Relaxed structures: YTaO4

One point defect at a time was put into YTaO4: Y vacancy; Y-on-Ta antisite; O interstitial. The perfect cell has 24 atoms. Its lattice was held, and the atoms relaxed.

A neutral Y-on-Ta antisite in YTaO4 (P2/c), 24-atom cell, relaxed in PBE (VASP):
24
Lattice="4.4093 0 5.4166 -5.1463 5.5392 -0.1328 -5.1463 -5.5392 -0.1328" pbc="T T T"
O -7.841 -0.312 -0.193
O -5.145 0.203 -0.087
O -2.65 -0.356 0.101
O -5.178 3.174 0.289
O -5.073 -2.405 0.389
Y -6.617 1.442 1.155
Ta -4.046 4.459 1.178
Ta -4.042 -1.08 1.265
Y -1.471 1.439 1.288
O -3.015 3.134 2.054
O -2.91 -2.366 2.154
O -2.943 -5.336 2.529
O -0.291 -0.356 2.475
O -5.393 -0.312 2.502
O -3.016 0.327 2.666
O -0.573 2.537 2.99
O -0.439 -3.223 3.154
Ta -4.412 1.079 3.863
Y -1.898 4.097 3.888
Y -1.781 -1.442 3.972
Y 0.734 1.195 3.996
O -3.24 2.316 4.705
O -3.106 -3.002 4.869
O -0.663 -5.213 5.193

A neutral O interstitial in YTaO4 (P2/c), 24-atom cell, relaxed in PBE (VASP):
25
Lattice="4.4093 0 5.4166 -5.1463 5.5392 -0.1328 -5.1463 -5.5392 -0.1328" pbc="T T T"
O -5.192 -2.292 0.366
O -5.177 3.235 0.376
Ta -4.09 4.575 1.109
Ta -4.04 -1.041 1.178
Y -1.396 1.433 1.178
Y -6.581 1.479 1.185
O -2.451 3.458 1.703
O -2.849 -2.209 2.037
O -3.071 0.526 2.431
O -3.094 -5.139 2.47
O -5.386 -0.361 2.475
O -0.353 -0.288 2.522
O -3.606 3.255 2.629
O -0.48 2.293 3.152
O -0.598 -3.323 3.258
Ta -4.328 1.134 3.8
Y -1.817 -1.489 3.905
Ta 0.712 1.068 3.94
Y -1.812 4.059 3.914
O -3.237 -3.279 4.614
O -3.221 2.254 4.82
O -3.445 -0.369 5.04
O -0.618 -5.207 5.218
O -0.648 0.352 5.227
O 1.741 -0.364 5.289
